Relaxed structures: Au2CuIn2Sn

One point defect at a time was put into Au2CuIn2Sn: Cu-on-Au antisite (next to 1 Cu, 4 In and 3 Sn); O interstitial. The perfect cell has 24 atoms. Its lattice was held, and the atoms relaxed.

Au2CuIn2Sn (R3m), relaxed in PBEsol:
{"group": "R3m", "cell": {"a": 4.483, "c": 22.301}, "sites": [["Au", "3a", 0, 0, 0.5026], ["Au", "3a", 0, 0, 0.9992], ["Cu", "3a", 0, 0, 0.6266], ["In", "3a", 0, 0, 0.1232], ["In", "3a", 0, 0, 0.3676], ["Sn", "3a", 0, 0, 0.8808]]}

Au2CuIn2Sn (R3m), relaxed in r2SCAN:
{"group": "R3m", "cell": {"a": 4.512, "c": 22.398}, "sites": [["Au", "3a", 0, 0, 0.0008], ["Au", "3a", 0, 0, 0.4975], ["Cu", "3a", 0, 0, 0.3731], ["In", "3a", 0, 0, 0.6326], ["In", "3a", 0, 0, 0.8766], ["Sn", "3a", 0, 0, 0.1195]]}

A neutral Cu-on-Au antisite (next to 1 Cu, 4 In and 3 Sn) in Au2CuIn2Sn (R3m), 24-atom cell, relaxed in PBEsol:
{"group": "R3m", "cell": {"a": 8.965, "c": 22.301}, "sites": [["Au", "3a", 0, 0, 0.998], ["Au", "9b", 0.1673, 0.3347, 0.8292], ["Au", "9b", 0.1675, 0.335, 0.3354], ["Cu", "3a", 0, 0, 0.382], ["Cu", "3a", 0, 0, 0.5003], ["Cu", "9b", 0.1681, 0.3362, 0.7059], ["In", "3a", 0, 0, 0.6294], ["In", "3a", 0, 0, 0.8736], ["In", "9b", 0.168, 0.3359, 0.9651], ["In", "9b", 0.1706, 0.3412, 0.2099], ["Sn", "3a", 0, 0, 0.1171], ["Sn", "9b", 0.017, 0.5085, 0.121]]}

A neutral Cu-on-Au antisite (next to 1 Cu, 4 In and 3 Sn) in Au2CuIn2Sn (R3m), 24-atom cell, relaxed in r2SCAN:
{"group": "R3m", "cell": {"a": 9.023, "c": 22.398}, "sites": [["Au", "3a", 0, 0, 0.502], ["Au", "9b", 0.0015, 0.5007, 0.0039], ["Au", "9b", 0.0017, 0.5008, 0.498], ["Cu", "3a", 0, 0, 0.1173], ["Cu", "3a", 0, 0, 0.9999], ["Cu", "9b", 0.0027, 0.5014, 0.1278], ["In", "3a", 0, 0, 0.6266], ["In", "3a", 0, 0, 0.8709], ["In", "9b", 0.0027, 0.5013, 0.868], ["In", "9b", 0.008, 0.504, 0.6237], ["Sn", "3a", 0, 0, 0.3826], ["Sn", "9b", 0.1749, 0.3498, 0.7122]]}

A neutral O interstitial in Au2CuIn2Sn (R3m), 24-atom cell, relaxed in PBEsol:
25
Lattice="-4.4827 7.7643 0 -4.4827 -7.7643 0 0 5.1762 7.4337" pbc="T T T"
In -6.679 1.268 0.048
Au -6.659 3.91 0.031
Au -4.474 7.694 0.031
Au -2.154 3.832 0.306
Cu -4.415 -5.215 1.118
Cu -6.643 -1.332 1.066
Cu -4.41 2.537 1.066
Au -2.111 -1.369 2.52
Sn -4.495 0.007 2.618
Sn -6.649 3.65 2.688
Sn -4.244 7.816 2.688
Sn -2.164 3.838 2.943
Au -6.613 -1.328 3.829
Au -4.398 2.509 3.829
Au -4.409 10.31 3.888
In -4.093 -2.438 4.708
In -2.176 0.881 4.708
In -4.774 5.344 4.658
In -6.634 1.242 4.908
O -6.725 6.471 5.324
In -4.482 2.512 6.685
In -2.175 6.508 6.685
In -4.334 10.267 6.73
Cu -2.193 3.854 7.378
Au -4.396 5.126 7.384
